Relaxed structures: SnGeTe2

In SnGeTe2, every Te atom was replaced by S or Se. Each began in the structure of SnGeTe2, and the atoms and the lattice relaxed within its symmetry.

SnGeTe2 (P4/mmm), unstable to distortion according to a learned potential, relaxed in rVV10 (VASP):
{"group": "P4/mmm", "cell": {"a": 4.46, "c": 6.31}, "sites": [["Ge", "1d", 0.5, 0.5, 0.5], ["Sn", "1a", 0, 0, 0], ["Te", "1b", 0, 0, 0.5], ["Te", "1c", 0.5, 0.5, 0]]}

SnGeS2 (P4/mmm), unstable to distortion according to a learned potential, relaxed in rVV10 (VASP):
{"group": "P4/mmm", "cell": {"a": 4.044, "c": 5.722}, "sites": [["Ge", "1d", 0.5, 0.5, 0.5], ["S", "1b", 0, 0, 0.5], ["S", "1c", 0.5, 0.5, 0], ["Sn", "1a", 0, 0, 0]]}

SnGeSe2 (P4/mmm), unstable to distortion according to a learned potential, relaxed in rVV10 (VASP):
{"group": "P4/mmm", "cell": {"a": 4.21, "c": 5.952}, "sites": [["Ge", "1d", 0.5, 0.5, 0.5], ["Se", "1b", 0, 0, 0.5], ["Se", "1c", 0.5, 0.5, 0], ["Sn", "1a", 0, 0, 0]]}
